Relaxed structures: Mg14AlSb

Biaxial strain was applied to Mg14AlSb in the (10-10) plane. Positive strain is tensile. Indices refer to the conventional cell of the ordered crystal (P-6m2). The atoms and the rest of the lattice relaxed, so that the only stress is the imposed one.

Mg14AlSb (P-6m2), -1.2% biaxial strain in the (10-10) plane, relaxed in PBE (VASP):
{"group": "Amm2", "cell": {"a": 10.023, "b": 6.321, "c": 11.207}, "sites": [["Al", "2a", 0, 0, 0.0007], ["Mg", "2a", 0, 0, 0.5027], ["Mg", "2b", 0.5, 0, 0.5014], ["Mg", "4c", 0.2442, 0, 0.1664], ["Mg", "4c", 0.2491, 0, 0.6663], ["Mg", "4d", 0, 0.2491, 0.7508], ["Mg", "4e", 0.5, 0.2496, 0.2508], ["Mg", "8f", 0.2439, 0.2486, 0.4152], ["Sb", "2b", 0.5, 0, 0.9992]]}

Mg14AlSb (P-6m2), -2.4% biaxial strain in the (10-10) plane, relaxed in PBE (VASP):
{"group": "Amm2", "cell": {"a": 9.901, "b": 6.244, "c": 11.328}, "sites": [["Al", "2a", 0, 0, 0.0012], ["Mg", "2a", 0, 0, 0.5045], ["Mg", "2b", 0.5, 0, 0.5029], ["Mg", "4c", 0.2446, 0, 0.1649], ["Mg", "4c", 0.2496, 0, 0.6661], ["Mg", "4d", 0, 0.2495, 0.7519], ["Mg", "4e", 0.5, 0.249, 0.2517], ["Mg", "8f", 0.244, 0.2488, 0.4143], ["Sb", "2b", 0.5, 0, 0.9982]]}

Mg14AlSb (P-6m2), -3.6% biaxial strain in the (10-10) plane, relaxed in PBE (VASP):
{"group": "Amm2", "cell": {"a": 9.779, "b": 6.167, "c": 11.443}, "sites": [["Al", "2a", 0, 0, 0.0015], ["Mg", "2a", 0, 0, 0.5064], ["Mg", "2b", 0.5, 0, 0.5047], ["Mg", "4c", 0.245, 0, 0.1631], ["Mg", "4c", 0.25, 0, 0.6659], ["Mg", "4d", 0, 0.2498, 0.753], ["Mg", "4e", 0.5, 0.2485, 0.2528], ["Mg", "8f", 0.244, 0.2488, 0.4134], ["Sb", "2b", 0.5, 0, 0.9972]]}

Mg14AlSb (P-6m2), -3.6% biaxial strain in the (10-10) plane, other dimensions held, relaxed in PBE (VASP):
{"group": "Amm2", "cell": {"a": 9.779, "b": 6.167, "c": 11.081}, "sites": [["Al", "2a", 0, 0, 0.0012], ["Mg", "2a", 0, 0, 0.5038], ["Mg", "2b", 0.5, 0, 0.5021], ["Mg", "4c", 0.2444, 0, 0.1654], ["Mg", "4c", 0.2495, 0, 0.6659], ["Mg", "4d", 0, 0.2493, 0.7517], ["Mg", "4e", 0.5, 0.2492, 0.2515], ["Mg", "8f", 0.2441, 0.2486, 0.4145], ["Sb", "2b", 0.5, 0, 0.9994]]}
